Relaxed structures: YSc2InN4

Biaxial strain was applied to YSc2InN4 in the (001) plane. Positive strain is tensile. The atoms and the rest of the lattice relaxed, so that the only stress is the imposed one.

YSc2InN4 (I-4m2), relaxed in r2SCAN (our DFT code):
{"group": "I-4m2", "cell": {"a": 4.655, "c": 9.276}, "sites": [["In", "2d", 0, 0.5, 0.75], ["N", "4e", 0, 0, 0.2589], ["N", "4f", 0, 0.5, 0.011], ["Sc", "2b", 0, 0, 0.5], ["Sc", "2c", 0, 0.5, 0.25], ["Y", "2a", 0, 0, 0]]}

YSc2InN4 (I-4m2), relaxed in r2SCAN+D3(BJ) (our DFT code):
{"group": "I-4m2", "cell": {"a": 4.638, "c": 9.243}, "sites": [["In", "2d", 0, 0.5, 0.75], ["N", "4e", 0, 0, 0.2589], ["N", "4f", 0, 0.5, 0.011], ["Sc", "2b", 0, 0, 0.5], ["Sc", "2c", 0, 0.5, 0.25], ["Y", "2a", 0, 0, 0]]}

YSc2InN4 (I-4m2), relaxed in optB88-vdW (CP2K):
{"group": "I-4m2", "cell": {"a": 4.679, "c": 9.339}, "sites": [["In", "2d", 0, 0.5, 0.75], ["N", "4e", 0, 0, 0.2592], ["N", "4f", 0, 0.5, 0.0134], ["Sc", "2b", 0, 0, 0.5], ["Sc", "2c", 0, 0.5, 0.25], ["Y", "2a", 0, 0, 0]]}

YSc2InN4 (I-4m2), -0.75% biaxial strain in the (001) plane, relaxed in r2SCAN (our DFT code):
{"group": "I-4m2", "cell": {"a": 4.621, "c": 9.325}, "sites": [["In", "2d", 0, 0.5, 0.75], ["N", "4e", 0, 0, 0.2589], ["N", "4f", 0, 0.5, 0.0117], ["Sc", "2b", 0, 0, 0.5], ["Sc", "2c", 0, 0.5, 0.25], ["Y", "2a", 0, 0, 0]]}

YSc2InN4 (I-4m2), -0.75% biaxial strain in the (001) plane, relaxed in PBEsol (our DFT code):
{"group": "I-4m2", "cell": {"a": 4.591, "c": 9.28}, "sites": [["In", "2d", 0, 0.5, 0.75], ["N", "4e", 0, 0, 0.2587], ["N", "4f", 0, 0.5, 0.013], ["Sc", "2b", 0, 0, 0.5], ["Sc", "2c", 0, 0.5, 0.25], ["Y", "2a", 0, 0, 0]]}

YSc2InN4 (I-4m2), -0.75% biaxial strain in the (001) plane, relaxed in r2SCAN+D3(BJ) (our DFT code):
{"group": "I-4m2", "cell": {"a": 4.603, "c": 9.29}, "sites": [["In", "2d", 0, 0.5, 0.75], ["N", "4e", 0, 0, 0.2588], ["N", "4f", 0, 0.5, 0.0117], ["Sc", "2b", 0, 0, 0.5], ["Sc", "2c", 0, 0.5, 0.25], ["Y", "2a", 0, 0, 0]]}

YSc2InN4 (I-4m2), -0.75% biaxial strain in the (001) plane, relaxed in optB88-vdW (CP2K):
{"group": "I-4m2", "cell": {"a": 4.644, "c": 9.389}, "sites": [["In", "2d", 0, 0.5, 0.75], ["N", "4e", 0, 0, 0.2592], ["N", "4f", 0, 0.5, 0.014], ["Sc", "2b", 0, 0, 0.5], ["Sc", "2c", 0, 0.5, 0.25], ["Y", "2a", 0, 0, 0]]}

YSc2InN4 (I-4m2), +0.75% biaxial strain in the (001) plane, relaxed in r2SCAN (our DFT code):
{"group": "I-4m2", "cell": {"a": 4.69, "c": 9.23}, "sites": [["In", "2d", 0, 0.5, 0.75], ["N", "4e", 0, 0, 0.259], ["N", "4f", 0, 0.5, 0.0104], ["Sc", "2b", 0, 0, 0.5], ["Sc", "2c", 0, 0.5, 0.25], ["Y", "2a", 0, 0, 0]]}

YSc2InN4 (I-4m2), +0.75% biaxial strain in the (001) plane, relaxed in r2SCAN+D3(BJ) (our DFT code):
{"group": "I-4m2", "cell": {"a": 4.673, "c": 9.199}, "sites": [["In", "2d", 0, 0.5, 0.75], ["N", "4e", 0, 0, 0.259], ["N", "4f", 0, 0.5, 0.0103], ["Sc", "2b", 0, 0, 0.5], ["Sc", "2c", 0, 0.5, 0.25], ["Y", "2a", 0, 0, 0]]}

YSc2InN4 (I-4m2), +0.75% biaxial strain in the (001) plane, relaxed in optB88-vdW (CP2K):
{"group": "I-4m2", "cell": {"a": 4.714, "c": 9.291}, "sites": [["In", "2d", 0, 0.5, 0.75], ["N", "4e", 0, 0, 0.2593], ["N", "4f", 0, 0.5, 0.0128], ["Sc", "2b", 0, 0, 0.5], ["Sc", "2c", 0, 0.5, 0.25], ["Y", "2a", 0, 0, 0]]}

YSc2InN4 (I-4m2), +1.5% biaxial strain in the (001) plane, relaxed in r2SCAN (our DFT code):
{"group": "I-4m2", "cell": {"a": 4.725, "c": 9.185}, "sites": [["In", "2d", 0, 0.5, 0.75], ["N", "4e", 0, 0, 0.2591], ["N", "4f", 0, 0.5, 0.0098], ["Sc", "2b", 0, 0, 0.5], ["Sc", "2c", 0, 0.5, 0.25], ["Y", "2a", 0, 0, 0]]}

YSc2InN4 (I-4m2), +1.5% biaxial strain in the (001) plane, relaxed in r2SCAN+D3(BJ) (our DFT code):
{"group": "I-4m2", "cell": {"a": 4.707, "c": 9.156}, "sites": [["In", "2d", 0, 0.5, 0.75], ["N", "4e", 0, 0, 0.259], ["N", "4f", 0, 0.5, 0.0098], ["Sc", "2b", 0, 0, 0.5], ["Sc", "2c", 0, 0.5, 0.25], ["Y", "2a", 0, 0, 0]]}

YSc2InN4 (I-4m2), +1.5% biaxial strain in the (001) plane, relaxed in optB88-vdW (CP2K):
{"group": "I-4m2", "cell": {"a": 4.75, "c": 9.245}, "sites": [["In", "2d", 0, 0.5, 0.75], ["N", "4e", 0, 0, 0.2594], ["N", "4f", 0, 0.5, 0.0122], ["Sc", "2b", 0, 0, 0.5], ["Sc", "2c", 0, 0.5, 0.25], ["Y", "2a", 0, 0, 0]]}

YSc2InN4 (I-4m2), +1.5% biaxial strain in the (001) plane, other dimensions held, relaxed in r2SCAN (our DFT code):
{"group": "I-4m2", "cell": {"a": 4.725, "c": 9.277}, "sites": [["In", "2d", 0, 0.5, 0.75], ["N", "4e", 0, 0, 0.259], ["N", "4f", 0, 0.5, 0.0104], ["Sc", "2b", 0, 0, 0.5], ["Sc", "2c", 0, 0.5, 0.25], ["Y", "2a", 0, 0, 0]]}

YSc2InN4 (I-4m2), +1.5% biaxial strain in the (001) plane, other dimensions held, relaxed in PBEsol (our DFT code):
{"group": "I-4m2", "cell": {"a": 4.695, "c": 9.233}, "sites": [["In", "2d", 0, 0.5, 0.75], ["N", "4e", 0, 0, 0.2589], ["N", "4f", 0, 0.5, 0.0116], ["Sc", "2b", 0, 0, 0.5], ["Sc", "2c", 0, 0.5, 0.25], ["Y", "2a", 0, 0, 0]]}

YSc2InN4 (I-4m2), +1.5% biaxial strain in the (001) plane, other dimensions held, relaxed in r2SCAN+D3(BJ) (our DFT code):
{"group": "I-4m2", "cell": {"a": 4.707, "c": 9.243}, "sites": [["In", "2d", 0, 0.5, 0.75], ["N", "4e", 0, 0, 0.259], ["N", "4f", 0, 0.5, 0.0103], ["Sc", "2b", 0, 0, 0.5], ["Sc", "2c", 0, 0.5, 0.25], ["Y", "2a", 0, 0, 0]]}

YSc2InN4 (I-4m2), +1.5% biaxial strain in the (001) plane, other dimensions held, relaxed in optB88-vdW (CP2K):
{"group": "I-4m2", "cell": {"a": 4.75, "c": 9.339}, "sites": [["In", "2d", 0, 0.5, 0.75], ["N", "4e", 0, 0, 0.2593], ["N", "4f", 0, 0.5, 0.0129], ["Sc", "2b", 0, 0, 0.5], ["Sc", "2c", 0, 0.5, 0.25], ["Y", "2a", 0, 0, 0]]}
